Relaxed structures: MgC2

In MgC2, a fraction x of the Mg atoms was replaced by Ca. Every composition used one cell of 24 atoms with 8 of these sites, and the atoms and the lattice relaxed.

MgC2 (P42/mnm), relaxed in HSE06 (VASP):
{"group": "P4_2/mnm", "cell": {"a": 3.926, "c": 4.943}, "sites": [["C", "4g", 0.112, 0.112, 0.5], ["Mg", "2a", 0, 0, 0]]}

MgC2 (P42/mnm), relaxed in PBEsol (VASP):
{"group": "P4_2/mnm", "cell": {"a": 3.922, "c": 4.903}, "sites": [["C", "4g", 0.1131, 0.1131, 0.5], ["Mg", "2a", 0, 0, 0]]}

Ca3Mg5C16 (Fmmm), unstable to distortion according to a learned potential, relaxed in PBEsol (VASP):
{"group": "Fmmm", "cell": {"a": 10.182, "b": 11.047, "c": 12.167}, "sites": [["C", "8i", 0, 0, 0.2145], ["C", "8i", 0, 0, 0.3182], ["C", "16k", 0.25, 0.1933, 0.25], ["C", "16m", 0, 0.2468, 0.0515], ["C", "16o", 0.2433, 0.0568, 0.5], ["Ca", "4a", 0, 0, 0], ["Ca", "8c", 0, 0.25, 0.25], ["Mg", "4b", 0, 0, 0.5], ["Mg", "8d", 0.25, 0, 0.25], ["Mg", "8e", 0.25, 0.25, 0]]}

Ca3Mg5C16 (Fmmm), unstable to distortion according to a learned potential, relaxed in r2SCAN (VASP):
{"group": "Fmmm", "cell": {"a": 10.261, "b": 11.071, "c": 12.271}, "sites": [["C", "8i", 0, 0, 0.2162], ["C", "8i", 0, 0, 0.3184], ["C", "16k", 0.25, 0.1937, 0.25], ["C", "16m", 0, 0.2467, 0.0508], ["C", "16o", 0.243, 0.0563, 0.5], ["Ca", "4a", 0, 0, 0], ["Ca", "8c", 0, 0.25, 0.25], ["Mg", "4b", 0, 0, 0.5], ["Mg", "8d", 0.25, 0, 0.25], ["Mg", "8e", 0.25, 0.25, 0]]}

Ca5Mg3C16 (Fmmm), unstable to distortion according to a learned potential, relaxed in PBEsol (VASP):
{"group": "Fmmm", "cell": {"a": 10.355, "b": 11.377, "c": 12.471}, "sites": [["C", "8h", 0, 0.1811, 0.5], ["C", "8h", 0, 0.2092, 0], ["C", "16j", 0.25, 0.25, 0.1995], ["C", "16m", 0, 0.0554, 0.241], ["C", "16n", 0.2436, 0, 0.4496], ["Ca", "4a", 0, 0, 0], ["Ca", "8d", 0.25, 0, 0.25], ["Ca", "8e", 0.25, 0.25, 0], ["Mg", "4b", 0, 0, 0.5], ["Mg", "8c", 0, 0.25, 0.25]]}

Ca5Mg3C16 (Fmmm), unstable to distortion according to a learned potential, relaxed in r2SCAN (VASP):
{"group": "Fmmm", "cell": {"a": 10.456, "b": 11.418, "c": 12.588}, "sites": [["C", "8h", 0, 0.1808, 0.5], ["C", "8h", 0, 0.2105, 0], ["C", "16j", 0.25, 0.25, 0.2003], ["C", "16m", 0, 0.0549, 0.2406], ["C", "16n", 0.243, 0, 0.4503], ["Ca", "4a", 0, 0, 0], ["Ca", "8d", 0.25, 0, 0.25], ["Ca", "8e", 0.25, 0.25, 0], ["Mg", "4b", 0, 0, 0.5], ["Mg", "8c", 0, 0.25, 0.25]]}

Ca7MgC16 (Fmmm), unstable to distortion according to a learned potential, relaxed in PBEsol (VASP):
{"group": "Fmmm", "cell": {"a": 10.457, "b": 12.027, "c": 12.434}, "sites": [["C", "8h", 0, 0.1812, 0], ["C", "8h", 0, 0.2141, 0.5], ["C", "16j", 0.25, 0.25, 0.1994], ["C", "16m", 0, 0.052, 0.2727], ["C", "16n", 0.2382, 0, 0.0506], ["Ca", "4b", 0, 0, 0.5], ["Ca", "8c", 0, 0.25, 0.25], ["Ca", "8d", 0.25, 0, 0.25], ["Ca", "8e", 0.25, 0.25, 0], ["Mg", "4a", 0, 0, 0]]}

Ca7MgC16 (Fmmm), unstable to distortion according to a learned potential, relaxed in r2SCAN (VASP):
{"group": "Fmmm", "cell": {"a": 10.577, "b": 12.107, "c": 12.537}, "sites": [["C", "8h", 0, 0.1807, 0], ["C", "8h", 0, 0.2158, 0.5], ["C", "16j", 0.25, 0.25, 0.2001], ["C", "16m", 0, 0.0514, 0.2723], ["C", "16n", 0.2377, 0, 0.0499], ["Ca", "4b", 0, 0, 0.5], ["Ca", "8c", 0, 0.25, 0.25], ["Ca", "8d", 0.25, 0, 0.25], ["Ca", "8e", 0.25, 0.25, 0], ["Mg", "4a", 0, 0, 0]]}

CaC2 (P42/mnm), relaxed in HSE06 (VASP):
{"group": "P4_2/mnm", "cell": {"a": 4.408, "c": 5.349}, "sites": [["C", "4g", 0.1, 0.1, 0.5], ["Ca", "2a", 0, 0, 0]]}

CaC2 (P42/mnm), relaxed in PBEsol (VASP):
{"group": "P4_2/mnm", "cell": {"a": 4.376, "c": 5.273}, "sites": [["C", "4g", 0.1016, 0.1016, 0.5], ["Ca", "2a", 0, 0, 0]]}
